Crystal record: MgAu2CoC (P4/mmm)

MgAu2CoC was modelled from MgRh2CoC (P4/mmm) by replacing Rh by Au.

Structure relaxed by r2SCAN in our DFT code. Relaxed separately: the hybrid HSE06 (our DFT code) and PBEsol (our DFT code).

Computing times, on virtual CPUs of a shared AMD EPYC server
Method | k-points | One run
r2SCAN (our DFT code) | 9×9×10 | 71 s on 1 CPU
r2SCAN (VASP) | 9×9×10 | not given
PBEsol (our DFT code) | 9×9×10 | 36 s on 1 CPU
MS-B86bl (VASP) | 9×9×10 | not given
MS2 (VASP) | 9×9×10 | not given
HSE06 (our DFT code) | 7×7×8 | 58 s on 6 CPUs
PBEsol+DMFT (w2dynamics) | 14×12×12 | not given
One run is the wall time to compute the 5-atom cell from scratch, at fixed geometry with those k-points, plus any analysis of its bands, orbitals and charges, which differs between methods. DMFT's k-points and times are for primitive cells, which can have fewer atoms, and one run covers its bands and all the iterations of its loop.

A machine-learned potential finds that this structure, once disturbed, distorts and gains at least 72 meV per atom. r2SCAN tends to overstate a metal's moments. The formation energy's elemental references include diamond-cubic C. HSE06 tends to make a metal's bands too wide and its moments too large, so a GGA is often nearer to measurement. The density of states is a broadened average over interpolated bands, and can be 20% or more from the value at the Fermi level itself. Bulk MgAu2CoC was computed with parallel spins. At its relaxed geometry under PBEsol, one antiparallel start ends within 15 meV per magnetic atom, so the true order is left open. That test may not hold for r2SCAN, which finds much larger moments. A review of the runs doubts the bulk modulus and density of states from HSE06 (our DFT code), as the run may have ended in a false, metastable or unconverged electronic or spin state.

Property | r2SCAN | HSE06 | PBEsol
Formation energy (eV/atom) | 0.320 | 0.278 | 0.271
Spin moment per atom (μB) | 0.31 | 0.37 | 0.17
Volume per atom (Å³) | 14.45 | 14.70 | 14.02
Bulk modulus (GPa) | 133 | 124 | 151
Density of states at E_F (states/eV per atom) | 0.43 | 0.18 | 0.62

It has no band gap in r2SCAN, and the states at the Fermi level are mainly Co d. It has none in HSE06 either. The machine-learned potential SevenNet-l3i5 disagrees on the bulk modulus, giving 197 GPa. Local-orbital LDA in the program SIESTA disagrees on the spin moment per atom, giving 0.00 μB. Dynamical mean-field theory (PBEsol+DMFT in w2dynamics; U = 7.3 eV and J = 0.88 eV on Co d) describes the paramagnet at 600 K. Such results depend on U and J. The paramagnet is a Fermi liquid. It has a mass enhancement of 2.1 and unscreened d moments of up to 0.7 μB.

At 0 K, PBEsol finds it unstable, with imaginary vibration at the zone centre (down to 28i cm⁻¹). In r2SCAN it is unstable against its elements.

The crystal is tetragonal (P4/mmm). Its primitive cell in extended XYZ format, in Å:
5
Lattice="4.3743 0 0 0 4.3743 0 0 0 3.7771" pbc="T T T"
C 2.187 2.187 1.889
Mg 0 0 0
Co 2.187 2.187 0
Au 0 2.187 1.889
Au 2.187 0 1.889